Relaxed structures from a DFT study of P on Mo's site in MoS2 (R3m)

They can include metastable forms and reference structures, such as a clean host or a free molecule. Learned potentials proposed many of the starting structures, and made any amorphous part.

A periodic cell (Mo15PS32, atomic moments summing to 0.9 μB), relaxed in r2SCAN+rVV10:
48
Lattice="6.3508 -3.6667 -6.1949 0 7.3333 -6.1949 6.3508 3.6667 6.1949" pbc="T T T"
S 4.768 0.912 -7.735
S 7.929 0.911 -7.735
S 3.209 3.618 -7.745
S 6.348 3.642 -7.71
S 9.486 3.617 -7.741
S 4.775 6.377 -7.734
S 7.921 6.375 -7.733
S 6.348 -1.871 -7.643
S 1.558 6.383 -7.635
S 11.138 6.383 -7.629
Mo 4.731 -0.897 -6.164
Mo 7.968 -0.899 -6.164
Mo 3.189 1.81 -6.165
Mo 6.348 1.804 -6.163
Mo 9.505 1.809 -6.163
Mo 1.641 4.489 -6.168
Mo 11.053 4.487 -6.163
Mo 4.755 4.556 -6.164
Mo 7.939 4.557 -6.162
Mo 3.243 7.312 -6.166
Mo 6.348 7.272 -6.163
Mo 9.45 7.308 -6.163
S 6.347 -1.874 -4.692
S 1.556 6.384 -4.699
S 11.131 6.381 -4.692
S 4.765 0.912 -4.592
S 7.928 0.909 -4.591
S 3.205 3.619 -4.587
S 6.346 3.644 -4.613
S 9.487 3.617 -4.583
S 4.772 6.379 -4.593
S 7.92 6.378 -4.59
S 3.18 1.801 -1.524
S 6.348 1.794 -1.51
S 9.517 1.798 -1.522
S 4.754 4.554 -1.52
S 7.94 4.554 -1.521
S 6.345 7.301 -1.512
Mo 4.752 2.72 0.03
Mo 7.944 2.72 0.029
Mo 6.347 5.469 0.03
P 6.354 10.952 0.025
S 3.182 1.803 1.586
S 6.349 1.796 1.571
S 9.515 1.803 1.584
S 4.755 4.554 1.583
S 7.941 4.555 1.582
S 6.347 7.302 1.573

A periodic cell (Mo15PS32, charge -1), relaxed in r2SCAN+rVV10:
48
Lattice="6.3508 -3.6667 -6.1949 0 7.3333 -6.1949 6.3508 3.6667 6.1949" pbc="T T T"
S 4.776 0.956 -7.794
S 3.219 3.656 -7.79
S 6.379 3.685 -7.744
S 9.531 3.696 -7.708
S 7.965 6.416 -7.695
S 11.302 6.518 -7.365
Mo 3.207 1.847 -6.218
Mo 6.357 1.834 -6.211
Mo 9.514 1.833 -6.186
Mo 4.77 4.59 -6.208
Mo 7.931 4.58 -6.151
Mo 6.341 7.323 -6.178
Mo 11.083 4.549 -6.085
Mo 9.491 7.324 -6.086
S 6.301 -1.911 -4.808
S 1.478 6.406 -4.814
S 4.778 0.942 -4.643
S 7.923 0.892 -4.646
S 9.479 3.618 -4.581
S 3.206 3.664 -4.647
S 6.332 3.657 -4.637
S 4.737 6.42 -4.641
S 7.886 6.407 -4.582
S 10.968 6.327 -4.455
S 4.8 -0.909 -1.576
S 3.226 1.857 -1.592
S 12.687 1.918 -1.621
S 1.605 4.622 -1.585
S 7.948 4.587 -1.554
S 8.003 10.028 -1.624
S 6.375 1.83 -1.542
S 9.525 1.782 -1.523
S 4.771 4.604 -1.549
S 6.305 7.357 -1.524
P 0.504 0.285 -0.207
Mo 3.225 0.018 -0.044
Mo 1.628 2.784 -0.049
Mo 4.782 2.763 -0.008
Mo 7.954 2.752 0.007
Mo 11.085 2.815 -0.031
Mo 6.359 5.508 0.004
Mo 7.981 8.185 -0.036
S 3.189 1.841 1.537
S 7.963 4.598 1.545
S 6.355 1.845 1.557
S 9.542 1.861 1.57
S 4.77 4.583 1.556
S 6.385 7.33 1.564

A periodic cell (Mo15PS32, charge +1, net moment 2 μB), relaxed in HSE06:
48
Lattice="6.3508 -3.6667 -6.1949 0 7.3333 -6.1949 6.3508 3.6667 6.1949" pbc="T T T"
S 4.776 0.946 -7.742
S 3.199 3.679 -7.75
S 6.321 3.665 -7.749
S 6.302 -1.924 -7.57
Mo 7.932 4.594 -6.257
Mo 4.738 -0.848 -6.176
Mo 6.36 1.836 -6.2
Mo 3.188 1.852 -6.202
Mo 1.628 4.538 -6.18
Mo 4.758 4.607 -6.202
S 11.31 6.533 -5.083
S 6.374 3.693 -4.688
S 9.536 3.715 -4.721
S 4.797 6.438 -4.651
S 7.968 6.421 -4.722
S 6.343 -1.734 -4.573
S 4.766 0.971 -4.644
S 7.962 0.965 -4.645
S 3.213 3.659 -4.644
S 1.649 6.375 -4.577
S 7.858 -0.921 -1.629
S 6.345 1.852 -1.562
S 9.537 1.882 -1.582
S 4.766 4.586 -1.562
S 7.955 4.604 -1.563
S 3.107 7.277 -1.63
S 6.39 7.333 -1.586
S 4.72 -0.89 -1.545
S 3.187 1.851 -1.529
S 1.577 4.553 -1.544
S 7.799 10.109 -1.369
Mo 4.709 8.208 -0.155
Mo 9.452 -0.009 -0.146
Mo 6.343 0.007 -0.034
Mo 3.218 0.053 0.041
Mo 1.646 2.78 0.044
Mo 4.783 2.773 -0.007
Mo 7.944 2.766 -0.036
Mo 3.17 5.505 -0.031
Mo 6.356 5.512 -0.038
P 0.533 0.321 0.261
S 6.377 1.842 1.508
S 9.511 1.8 1.474
S 4.776 4.615 1.513
S 7.934 4.594 1.511
S 6.302 7.358 1.468
S 3.241 1.879 1.578
S 4.607 2.662 4.478

A periodic cell (Mo15PS32, net moment 1 μB), relaxed in HSE06:
48
Lattice="6.3508 -3.6667 -6.1949 0 7.3333 -6.1949 6.3508 3.6667 6.1949" pbc="T T T"
S 6.364 3.673 -7.753
S 9.513 3.678 -7.717
S 7.962 6.396 -7.705
S 11.298 6.476 -7.376
Mo 6.351 1.819 -6.24
Mo 4.747 4.581 -6.242
Mo 7.918 4.567 -6.178
Mo 6.329 7.316 -6.211
Mo 11.079 4.51 -6.127
Mo 9.462 7.275 -6.074
S 6.318 -1.903 -4.861
S 1.411 6.409 -4.885
S 4.771 0.934 -4.691
S 7.92 0.875 -4.699
S 6.31 3.645 -4.688
S 3.18 3.66 -4.701
S 4.706 6.415 -4.702
S 9.471 3.601 -4.623
S 7.836 6.379 -4.616
S 10.931 6.322 -4.511
S 4.782 -0.918 -1.592
S 6.374 1.817 -1.556
S 3.233 1.851 -1.624
S 1.602 4.621 -1.602
S 4.764 4.59 -1.56
S 7.938 4.56 -1.56
S 11.114 4.617 -1.607
S 9.549 7.305 -1.607
S 9.524 1.757 -1.504
S 6.29 7.324 -1.544
P 0.494 0.301 -0.289
Mo 3.198 0.021 -0.089
Mo 1.64 2.773 -0.096
Mo 11.091 2.815 -0.064
Mo 7.952 8.183 -0.077
Mo 4.778 2.747 -0.042
Mo 7.942 2.734 -0.01
Mo 3.158 5.486 -0.018
Mo 6.353 5.487 -0.024
Mo 9.541 5.498 -0.049
S 3.181 1.828 1.477
S 6.34 1.825 1.513
S 9.545 1.852 1.535
S 4.763 4.565 1.507
S 7.954 4.581 1.505
S 6.375 7.309 1.517
S 7.973 2.692 4.537
S 6.338 5.585 4.533

A periodic cell (Mo15PS32, charge -1), relaxed in HSE06:
48
Lattice="6.3508 -3.6667 -6.1949 0 7.3333 -6.1949 6.3508 3.6667 6.1949" pbc="T T T"
S 7.927 0.956 -7.775
S 9.483 3.655 -7.771
S 3.172 3.694 -7.686
S 6.326 3.683 -7.726
S 4.739 6.415 -7.675
S 1.397 6.522 -7.339
Mo 3.188 1.831 -6.185
Mo 6.344 1.831 -6.21
Mo 9.493 1.849 -6.215
Mo 4.773 4.579 -6.152
Mo 7.934 4.592 -6.208
Mo 6.362 7.324 -6.179
Mo 1.616 4.542 -6.085
Mo 3.217 7.332 -6.087
S 6.398 -1.921 -4.833
S 11.227 6.414 -4.835
S 4.778 0.891 -4.665
S 7.923 0.939 -4.662
S 6.373 3.655 -4.657
S 9.496 3.666 -4.663
S 7.964 6.422 -4.661
S 3.225 3.617 -4.6
S 4.818 6.406 -4.603
S 1.744 6.322 -4.475
S 7.903 -0.909 -1.559
S 0.011 1.911 -1.602
S 9.47 1.86 -1.574
S 11.096 4.621 -1.566
S 4.701 10.033 -1.603
S 3.181 1.783 -1.505
S 6.325 1.83 -1.523
S 4.752 4.589 -1.532
S 7.928 4.605 -1.528
S 6.398 7.356 -1.504
P 12.2 0.28 -0.212
Mo 9.474 0.024 -0.044
Mo 1.617 2.811 -0.034
Mo 4.748 2.755 0.007
Mo 7.917 2.765 -0.008
Mo 11.067 2.781 -0.05
Mo 6.342 5.509 0.006
Mo 4.722 8.19 -0.036
S 6.345 1.844 1.537
S 9.508 1.843 1.516
S 4.736 4.599 1.528
S 7.93 4.585 1.537
S 6.315 7.33 1.55
S 3.16 1.864 1.552

A periodic cell (Mo15PS32, charge -2, net moment 1 μB), relaxed in HSE06:
48
Lattice="6.3508 -3.6667 -6.1949 0 7.3333 -6.1949 6.3508 3.6667 6.1949" pbc="T T T"
S 6.349 -1.778 -7.688
S 4.766 0.947 -7.738
S 7.933 0.948 -7.738
S 3.187 3.656 -7.741
S 6.349 3.667 -7.739
S 9.511 3.657 -7.741
S 1.636 6.4 -7.722
S 4.783 6.395 -7.744
S 7.917 6.395 -7.744
S 11.064 6.4 -7.722
Mo 4.762 -0.867 -6.191
Mo 7.937 -0.866 -6.19
Mo 3.182 1.842 -6.195
Mo 6.35 1.848 -6.194
Mo 9.518 1.842 -6.195
Mo 4.768 4.572 -6.198
Mo 7.932 4.572 -6.198
Mo 3.242 7.306 -6.194
Mo 6.35 7.295 -6.197
Mo 9.458 7.308 -6.195
S 6.35 -1.77 -4.689
S 3.186 3.658 -4.653
S 6.35 3.669 -4.654
S 9.513 3.659 -4.652
S 1.638 6.396 -4.671
S 11.062 6.396 -4.671
S 4.764 0.951 -4.647
S 7.935 0.952 -4.647
S 4.785 6.392 -4.648
S 7.916 6.393 -4.648
S 3.151 1.827 -1.516
S 6.348 1.812 -1.523
S 9.546 1.828 -1.517
S 4.757 4.568 -1.529
S 7.941 4.568 -1.529
S 6.349 7.31 -1.542
Mo 4.755 2.735 0.002
Mo 7.944 2.736 0.002
Mo 6.35 5.478 0.001
Mo 4.744 8.204 -0.003
Mo 7.956 8.205 -0.004
P 6.347 10.477 -0.011
S 3.153 1.826 1.522
S 6.349 1.81 1.527
S 9.544 1.826 1.521
S 4.758 4.57 1.534
S 7.941 4.57 1.534
S 6.35 7.312 1.538

A periodic cell (Mo15PS32, charge -3), relaxed in HSE06:
48
Lattice="6.3508 -3.6667 -6.1949 0 7.3333 -6.1949 6.3508 3.6667 6.1949" pbc="T T T"
S 4.771 0.931 -7.752
S 7.932 0.932 -7.752
S 6.351 3.669 -7.755
S 3.191 3.665 -7.745
S 9.511 3.666 -7.744
S 4.772 6.41 -7.742
S 7.932 6.41 -7.741
Mo 4.746 -0.874 -6.186
Mo 7.956 -0.873 -6.185
Mo 3.196 1.842 -6.212
Mo 6.351 1.843 -6.21
Mo 9.508 1.843 -6.211
Mo 1.621 4.548 -6.182
Mo 11.082 4.548 -6.181
Mo 4.774 4.578 -6.206
Mo 7.929 4.578 -6.205
Mo 3.226 7.326 -6.184
Mo 6.352 7.312 -6.206
Mo 9.477 7.327 -6.184
S 6.352 -1.746 -4.662
S 4.772 0.942 -4.657
S 7.93 0.943 -4.657
S 3.203 3.656 -4.656
S 6.351 3.666 -4.669
S 9.499 3.657 -4.656
S 1.666 6.372 -4.657
S 4.785 6.405 -4.658
S 7.919 6.405 -4.658
S 11.038 6.373 -4.658
S 3.176 1.832 -1.522
S 6.351 1.828 -1.53
S 9.525 1.832 -1.523
S 4.762 4.585 -1.533
S 7.94 4.585 -1.534
S 6.351 7.339 -1.52
Mo 4.762 2.751 -0.001
Mo 7.94 2.751 -0.001
Mo 6.352 5.498 0
S 3.161 1.827 1.524
S 6.351 1.824 1.524
S 9.541 1.827 1.524
S 4.754 4.588 1.526
S 7.949 4.588 1.526
S 6.351 7.35 1.526
S 4.735 2.736 4.611
S 7.967 2.736 4.61
S 6.351 5.521 4.622
P 6.353 3.629 5.69

A periodic cell (Mo15PS32, charge +1, net moment 2 μB), relaxed in DD-RSH-CAM:
48
Lattice="6.3508 -3.6667 -6.1949 0 7.3333 -6.1949 6.3508 3.6667 6.1949" pbc="T T T"
S 4.776 0.947 -7.741
S 3.199 3.679 -7.749
S 6.321 3.666 -7.748
S 6.303 -1.921 -7.572
Mo 7.933 4.594 -6.257
Mo 4.74 -0.85 -6.175
Mo 6.36 1.836 -6.2
Mo 3.187 1.851 -6.202
Mo 1.627 4.54 -6.18
Mo 4.758 4.607 -6.203
S 11.306 6.53 -5.083
S 6.374 3.693 -4.688
S 9.536 3.715 -4.722
S 4.797 6.438 -4.652
S 7.967 6.421 -4.722
S 6.343 -1.732 -4.572
S 4.766 0.972 -4.645
S 7.962 0.966 -4.645
S 3.213 3.658 -4.645
S 1.649 6.374 -4.576
S 7.858 -0.92 -1.629
S 6.345 1.852 -1.561
S 9.537 1.883 -1.582
S 4.767 4.586 -1.561
S 7.955 4.604 -1.563
S 3.106 7.277 -1.63
S 6.389 7.332 -1.586
S 4.72 -0.891 -1.544
S 3.188 1.851 -1.528
S 1.577 4.553 -1.543
S 7.8 10.109 -1.37
Mo 4.71 8.207 -0.155
Mo 9.452 -0.008 -0.146
Mo 6.343 0.007 -0.035
Mo 3.218 0.052 0.041
Mo 1.646 2.78 0.045
Mo 4.783 2.773 -0.007
Mo 7.945 2.767 -0.036
Mo 3.171 5.505 -0.03
Mo 6.357 5.512 -0.038
P 0.53 0.32 0.26
S 6.378 1.842 1.507
S 9.511 1.8 1.474
S 4.777 4.615 1.513
S 7.934 4.594 1.512
S 6.302 7.357 1.468
S 3.242 1.878 1.578
S 4.606 2.661 4.476

A periodic cell (Mo15PS32, net moment 1 μB), relaxed in DD-RSH-CAM:
48
Lattice="6.3508 -3.6667 -6.1949 0 7.3333 -6.1949 6.3508 3.6667 6.1949" pbc="T T T"
S 6.364 3.673 -7.753
S 9.512 3.677 -7.717
S 7.961 6.395 -7.705
S 11.294 6.474 -7.376
Mo 6.351 1.819 -6.24
Mo 4.747 4.581 -6.241
Mo 7.918 4.567 -6.178
Mo 6.328 7.316 -6.211
Mo 11.077 4.51 -6.127
Mo 9.461 7.276 -6.074
S 6.319 -1.901 -4.86
S 1.412 6.408 -4.882
S 4.771 0.935 -4.692
S 7.92 0.875 -4.699
S 6.31 3.645 -4.688
S 3.181 3.659 -4.701
S 4.706 6.414 -4.702
S 9.47 3.6 -4.622
S 7.837 6.379 -4.616
S 10.93 6.32 -4.508
S 4.782 -0.918 -1.591
S 6.375 1.817 -1.555
S 3.233 1.851 -1.623
S 1.602 4.622 -1.602
S 4.764 4.59 -1.56
S 7.938 4.561 -1.56
S 11.115 4.618 -1.607
S 9.55 7.305 -1.608
S 9.524 1.758 -1.504
S 6.289 7.326 -1.543
P 0.492 0.298 -0.289
Mo 3.198 0.021 -0.089
Mo 1.64 2.773 -0.096
Mo 11.093 2.814 -0.064
Mo 7.954 8.185 -0.077
Mo 4.778 2.748 -0.042
Mo 7.943 2.735 -0.011
Mo 3.158 5.485 -0.017
Mo 6.354 5.488 -0.025
Mo 9.54 5.498 -0.05
S 3.181 1.828 1.476
S 6.34 1.826 1.512
S 9.546 1.852 1.534
S 4.764 4.565 1.507
S 7.954 4.581 1.505
S 6.374 7.31 1.516
S 7.974 2.691 4.535
S 6.337 5.587 4.532

A periodic cell (Mo15PS32, charge -1), relaxed in DD-RSH-CAM:
48
Lattice="6.3508 -3.6667 -6.1949 0 7.3333 -6.1949 6.3508 3.6667 6.1949" pbc="T T T"
S 7.926 0.957 -7.775
S 9.482 3.655 -7.771
S 3.173 3.694 -7.686
S 6.326 3.683 -7.725
S 4.739 6.415 -7.674
S 1.4 6.519 -7.339
Mo 3.187 1.831 -6.185
Mo 6.344 1.831 -6.21
Mo 9.493 1.848 -6.216
Mo 4.773 4.578 -6.152
Mo 7.934 4.591 -6.208
Mo 6.362 7.323 -6.178
Mo 1.618 4.543 -6.085
Mo 3.217 7.33 -6.087
S 6.397 -1.919 -4.832
S 11.226 6.413 -4.834
S 4.778 0.892 -4.665
S 7.923 0.939 -4.662
S 6.373 3.655 -4.657
S 9.496 3.665 -4.664
S 7.964 6.421 -4.661
S 3.226 3.617 -4.6
S 4.818 6.406 -4.603
S 1.745 6.321 -4.473
S 7.903 -0.909 -1.558
S 0.011 1.913 -1.603
S 9.471 1.859 -1.573
S 11.097 4.622 -1.566
S 4.7 10.032 -1.605
S 3.179 1.782 -1.504
S 6.325 1.83 -1.522
S 4.752 4.59 -1.533
S 7.928 4.606 -1.528
S 6.398 7.358 -1.503
P 12.203 0.278 -0.212
Mo 9.473 0.022 -0.044
Mo 1.614 2.811 -0.034
Mo 4.747 2.756 0.007
Mo 7.917 2.765 -0.008
Mo 11.068 2.783 -0.05
Mo 6.341 5.51 0.006
Mo 4.721 8.192 -0.037
S 6.344 1.844 1.536
S 9.509 1.843 1.514
S 4.736 4.599 1.528
S 7.929 4.585 1.536
S 6.315 7.331 1.549
S 3.159 1.863 1.55

A periodic cell (Mo15PS32, charge -2, net moment 1 μB), relaxed in DD-RSH-CAM:
48
Lattice="6.3508 -3.6667 -6.1949 0 7.3333 -6.1949 6.3508 3.6667 6.1949" pbc="T T T"
S 6.349 -1.787 -7.686
S 4.77 0.944 -7.74
S 7.929 0.945 -7.74
S 3.191 3.656 -7.742
S 6.349 3.668 -7.742
S 9.507 3.656 -7.741
S 1.644 6.403 -7.72
S 4.785 6.396 -7.747
S 7.915 6.396 -7.746
S 11.057 6.403 -7.72
Mo 4.764 -0.868 -6.19
Mo 7.934 -0.868 -6.189
Mo 3.187 1.84 -6.195
Mo 6.35 1.849 -6.195
Mo 9.514 1.841 -6.195
Mo 4.771 4.574 -6.198
Mo 7.929 4.574 -6.198
Mo 3.247 7.305 -6.193
Mo 6.351 7.292 -6.197
Mo 9.453 7.306 -6.194
S 6.35 -1.778 -4.689
S 3.191 3.658 -4.653
S 6.35 3.671 -4.652
S 9.509 3.658 -4.652
S 1.646 6.398 -4.671
S 11.054 6.398 -4.671
S 4.768 0.949 -4.645
S 7.932 0.95 -4.645
S 4.787 6.393 -4.646
S 7.913 6.393 -4.646
S 3.152 1.825 -1.515
S 6.348 1.812 -1.525
S 9.544 1.826 -1.516
S 4.756 4.569 -1.529
S 7.942 4.569 -1.53
S 6.349 7.316 -1.541
Mo 4.756 2.734 0.002
Mo 7.943 2.735 0.002
Mo 6.35 5.481 0
Mo 4.737 8.207 -0.003
Mo 7.962 8.208 -0.004
P 6.346 10.479 -0.01
S 3.156 1.824 1.522
S 6.349 1.811 1.526
S 9.542 1.825 1.521
S 4.758 4.571 1.533
S 7.942 4.571 1.533
S 6.35 7.318 1.536

A periodic cell (Mo15PS32, charge -3), relaxed in DD-RSH-CAM:
48
Lattice="6.3508 -3.6667 -6.1949 0 7.3333 -6.1949 6.3508 3.6667 6.1949" pbc="T T T"
S 4.771 0.932 -7.752
S 7.931 0.932 -7.752
S 6.351 3.67 -7.755
S 3.192 3.665 -7.745
S 9.51 3.666 -7.744
S 4.772 6.41 -7.742
S 7.932 6.409 -7.741
Mo 4.748 -0.872 -6.185
Mo 7.954 -0.872 -6.184
Mo 3.196 1.842 -6.212
Mo 6.351 1.843 -6.211
Mo 9.508 1.843 -6.212
Mo 1.622 4.549 -6.181
Mo 11.081 4.55 -6.181
Mo 4.775 4.578 -6.206
Mo 7.928 4.578 -6.206
Mo 3.226 7.323 -6.183
Mo 6.352 7.311 -6.207
Mo 9.477 7.324 -6.183
S 6.351 -1.747 -4.661
S 4.773 0.943 -4.657
S 7.929 0.944 -4.657
S 3.204 3.656 -4.657
S 6.351 3.666 -4.67
S 9.499 3.657 -4.656
S 1.665 6.373 -4.657
S 4.785 6.405 -4.659
S 7.919 6.404 -4.659
S 11.04 6.374 -4.658
S 3.175 1.831 -1.52
S 6.351 1.827 -1.529
S 9.526 1.831 -1.521
S 4.762 4.585 -1.533
S 7.94 4.585 -1.534
S 6.35 7.34 -1.519
Mo 4.762 2.75 -0.001
Mo 7.941 2.751 -0.002
Mo 6.352 5.498 0
S 3.16 1.826 1.523
S 6.351 1.823 1.523
S 9.542 1.827 1.522
S 4.754 4.588 1.526
S 7.949 4.588 1.526
S 6.351 7.351 1.525
S 4.734 2.736 4.611
S 7.968 2.736 4.61
S 6.351 5.522 4.622
P 6.353 3.629 5.694

A periodic cell (Mo15PS32, charge -1), relaxed in HSE06:
48
Lattice="6.3508 -3.6667 -6.1949 0 7.3333 -6.1949 6.3508 3.6667 6.1949" pbc="T T T"
S 4.774 0.956 -7.775
S 3.218 3.655 -7.771
S 6.375 3.683 -7.726
S 9.528 3.694 -7.686
S 7.962 6.415 -7.675
S 11.304 6.522 -7.339
Mo 3.21 1.849 -6.215
Mo 6.359 1.831 -6.21
Mo 9.515 1.831 -6.185
Mo 4.768 4.591 -6.208
Mo 7.93 4.579 -6.152
Mo 6.341 7.324 -6.179
Mo 11.086 4.542 -6.085
Mo 9.485 7.332 -6.087
S 6.304 -1.921 -4.833
S 1.474 6.414 -4.835
S 4.779 0.939 -4.662
S 7.924 0.891 -4.665
S 3.206 3.666 -4.663
S 6.329 3.655 -4.657
S 4.738 6.422 -4.661
S 9.477 3.617 -4.6
S 7.884 6.406 -4.603
S 10.958 6.322 -4.475
S 4.798 -0.909 -1.559
S 3.231 1.86 -1.575
S 12.69 1.911 -1.602
S 1.604 4.621 -1.566
S 7.999 10.033 -1.603
S 6.375 1.83 -1.523
S 9.52 1.783 -1.505
S 4.772 4.605 -1.528
S 7.949 4.589 -1.532
S 6.303 7.356 -1.504
P 0.502 0.28 -0.212
Mo 3.229 0.024 -0.044
Mo 1.636 2.781 -0.05
Mo 4.786 2.765 -0.008
Mo 7.954 2.755 0.007
Mo 11.085 2.811 -0.034
Mo 6.361 5.509 0.006
Mo 7.981 8.19 -0.036
S 3.194 1.843 1.515
S 6.357 1.844 1.537
S 4.772 4.585 1.537
S 7.966 4.599 1.528
S 6.387 7.33 1.55
S 9.542 1.864 1.552

A periodic cell (Mo15PS32, charge -1), relaxed in DD-RSH-CAM:
48
Lattice="6.3508 -3.6667 -6.1949 0 7.3333 -6.1949 6.3508 3.6667 6.1949" pbc="T T T"
S 4.774 0.957 -7.775
S 3.219 3.655 -7.771
S 6.375 3.683 -7.725
S 9.528 3.694 -7.686
S 7.961 6.415 -7.674
S 11.3 6.519 -7.339
Mo 3.209 1.848 -6.216
Mo 6.358 1.831 -6.21
Mo 9.515 1.831 -6.185
Mo 4.768 4.591 -6.208
Mo 7.929 4.578 -6.152
Mo 6.34 7.323 -6.178
Mo 11.085 4.543 -6.085
Mo 9.486 7.33 -6.087
S 6.305 -1.919 -4.832
S 1.476 6.413 -4.834
S 4.779 0.939 -4.662
S 7.924 0.892 -4.665
S 3.206 3.665 -4.664
S 6.329 3.655 -4.657
S 4.738 6.421 -4.661
S 9.476 3.617 -4.6
S 7.884 6.406 -4.603
S 10.957 6.321 -4.473
S 4.798 -0.909 -1.558
S 3.23 1.859 -1.573
S 12.69 1.913 -1.603
S 1.604 4.622 -1.566
S 8.001 10.032 -1.605
S 6.376 1.83 -1.522
S 9.521 1.782 -1.504
S 4.772 4.606 -1.528
S 7.948 4.59 -1.533
S 6.303 7.358 -1.503
P 0.499 0.278 -0.212
Mo 3.229 0.022 -0.044
Mo 1.635 2.783 -0.05
Mo 4.786 2.765 -0.008
Mo 7.955 2.756 0.007
Mo 11.088 2.811 -0.034
Mo 6.361 5.51 0.006
Mo 7.982 8.192 -0.037
S 3.193 1.843 1.514
S 6.358 1.844 1.536
S 4.772 4.585 1.536
S 7.965 4.599 1.528
S 6.387 7.331 1.549
S 9.543 1.863 1.55

A periodic cell (Mo15PS32, atomic moments summing to 0.8 μB), relaxed in r2SCAN+rVV10:
48
Lattice="6.3508 -3.6667 -6.1949 0 7.3333 -6.1949 6.3508 3.6667 6.1949" pbc="T T T"
S 6.335 3.675 -7.771
S 3.188 3.68 -7.737
S 4.737 6.398 -7.724
S 1.407 6.475 -7.399
Mo 6.351 1.822 -6.239
Mo 4.781 4.569 -6.176
Mo 7.952 4.579 -6.241
Mo 6.372 7.315 -6.211
Mo 1.628 4.517 -6.127
Mo 3.233 7.273 -6.074
S 11.284 6.401 -4.864
S 6.387 -1.898 -4.839
S 4.783 0.873 -4.68
S 7.931 0.933 -4.672
S 6.39 3.647 -4.667
S 9.519 3.658 -4.681
S 7.998 6.414 -4.684
S 3.229 3.602 -4.6
S 4.862 6.384 -4.595
S 1.76 6.326 -4.486
S 7.917 -0.92 -1.612
S 6.329 1.817 -1.575
S 9.474 1.85 -1.645
S 1.588 4.615 -1.622
S 4.766 4.561 -1.578
S 7.939 4.591 -1.579
S 11.101 4.624 -1.621
S 3.151 7.304 -1.625
S 6.412 7.328 -1.56
S 3.176 1.757 -1.524
P 12.204 0.305 -0.292
Mo 9.506 0.016 -0.093
Mo 1.611 2.813 -0.062
Mo 11.068 2.774 -0.098
Mo 4.743 8.179 -0.076
Mo 4.758 2.732 -0.011
Mo 7.927 2.747 -0.044
Mo 3.161 5.497 -0.049
Mo 6.35 5.489 -0.024
Mo 9.544 5.488 -0.018
S 6.365 1.826 1.531
S 9.526 1.824 1.494
S 4.75 4.58 1.523
S 7.941 4.562 1.527
S 6.329 7.312 1.533
S 3.157 1.849 1.553
S 4.727 2.684 4.514
S 6.371 5.591 4.51
